Magnetic moments of LaMnAl4 (Pmma)

The starting structure is that of LaCoAl4 (Pmma), with Co replaced by Mn.

VASP relaxed the atoms and the lattice in PBE, with PBE PAW potentials (Al, Mn_pv, La), a 520 eV cutoff, Gaussian smearing of 0.1 eV and 4×7×4 k-points along the computed cell's own vectors. The spins are collinear and spin–orbit coupling is left out, so no moment has an orbital part. An atom's moment is the part within a sphere round it, so the atoms' moments needn't add up to the cell's. In a test, such moments on V to Ni lay typically 0.2 to 0.4 μB from measured ordered moments. In a test, a search of spin orders like the one below ended with antiparallel spins for three in four known antiferromagnets, and with parallel ones for seven in eight ferromagnets.

Computing times, on virtual CPUs of a shared Intel Xeon server
Method | k-points | Work | Runs | Total CPU time
PBE (VASP) | 4×7×4 | 1 cell of 12 atoms, relaxed | 6 | 4.7 h
A total includes any relaxation, mostly from another method's geometry, and further runs for band edges, spin states, other properties or references, whose cells and meshes can differ.

The PBE formation energy is against the pure elements, each relaxed by the same method, and has no fitted corrections. In a test on known compounds, such values lay typically 0.05 eV per atom from measured enthalpies, and over 0.18 in one case of ten. It doesn't show whether the crystal is stable against other compounds.

The crystal is orthorhombic, Pmma (No. 51), with a = 7.801 Å, b = 4.111 Å, c = 7.060 Å. These and the sites are of the conventional cell, and the computed one has 12 atoms.

Element | Site | Position | Spin moment in PBE (μB)
Al | 2a | 0, 0, 0 | −0.03
Al | 2f | 1/4, 1/2, 0.0389 | −0.01
Al | 4j | 0.0678, 1/2, 0.7022 | −0.01
Mn | 2e | 3/4, 0, 0.1942 | 1.73
La | 2e | 1/4, 0, 0.3794 | −0.01

Property | Method and value
Net spin moment of the 12-atom cell | PBE gives 3.34 μB
Formation energy | PBE gives −0.361 eV/atom
Volume | PBE gives 18.87 Å³ per atom

In PBE the state given has parallel spins, and no gap or one of under 0.1 eV. Its spins started with sizes of 4 μB on Mn. The crystal was first relaxed from a start with parallel spins, and two other patterns of signs were then tried at that geometry. The first state is the one given. The nearest other had antiparallel spins that cancel, and lay 18 meV per atom of Mn above it. An order that wasn't tried may lie lower. The relaxation kept the symmetry of the atoms and their starting spins. Any distortions of under 0.02 Å were then averaged out.